Tetragonal AgHg2GaSe4 from first principles

The starting structure is a calculated one, made by putting other elements into a structure from the Materials Project or the Crystallography Open Database and relaxing it with the learned potential PET-OMat.

r2SCAN: meta-GGA DFT (VASP), gave the structure
HSE06: hybrid DFT (VASP), relaxed for itself
PBEsol: plane-wave DFT (VASP), relaxed for itself
PET-OMat-S: machine-learned potential, relaxed for itself

Computing times, on virtual CPUs of a shared Intel Xeon server
Method | k-points | One run
r2SCAN (VASP) | 6×6×6 | not given
r2SCAN (GPAW) | 6×6×6 | 2.7 min on 8 CPUs
PBEsol (VASP) | 6×6×6 | not given
r2SCAN+D3(BJ) (GPAW) | 6×6×6 | 4.1 min on 4 CPUs
TASK (GPAW) | 6×6×6 | 4.1 min on 4 CPUs
PBE0-1/3 (VASP) | 4×4×4 | not given
HSE06 (VASP) | 3×3×3 | not given
PET-OMat-S | n/a | under 1 s on 1 CPU
One run is the wall time to compute the 8-atom cell from scratch, at fixed geometry with those k-points, plus any analysis of its bands, orbitals and charges, which differs between methods. Semilocal runs correct the energies, forces and stresses of HSE06 (VASP) for a coarse k-mesh, and a single run's time leaves them out.

Spin-orbit coupling is left out of the properties listed below, though the crystal holds Hg. The HSE06 k-mesh is coarse, which can put its gap about 0.1 eV off.

Band gap (eV): r2SCAN gives 0.02, HSE06 gives 0.58, PBEsol gives 0.00
Formation energy (eV/atom): r2SCAN gives −0.388, HSE06 gives −0.445, PBEsol gives −0.303, PET-OMat-S gives −0.322
Volume per atom (Å³): r2SCAN gives 27.22, HSE06 gives 27.28, PBEsol gives 26.60, PET-OMat-S gives 28.25
Bulk modulus (GPa): r2SCAN gives 54, PBEsol gives 56, PET-OMat-S gives 45
Harmonic-mean electron mass (m_e): HSE06 gives 0.055
Harmonic-mean hole mass (m_e): HSE06 gives 0.18
Shear modulus (GPa): r2SCAN gives 16, PBEsol gives 16, PET-OMat-S gives 16

The r2SCAN gap is so narrow that the bands may be crossed or inverted. PBE0-1/3 typically makes a semiconductor's gap 1.1 eV too wide. The hybrid PBE0-1/3 in the program VASP disagrees on the band gap, giving 1.65 eV.

At 0 K, PBEsol finds no imaginary vibration at the zone centre.

The crystal is tetragonal, I-42m (No. 121), with a = 6.096 Å, c = 11.721 Å. Its sites are Ga 2b (0, 0, 1/2); Se 8i (0.266, 0.266, 0.1148); Ag 2a (0, 0, 0); Hg 4d (0, 1/2, 1/4). Ga has 4 Se at 2.43 Å; Ag has 4 Se at 2.66 Å; Hg has 4 Se at 2.68 Å.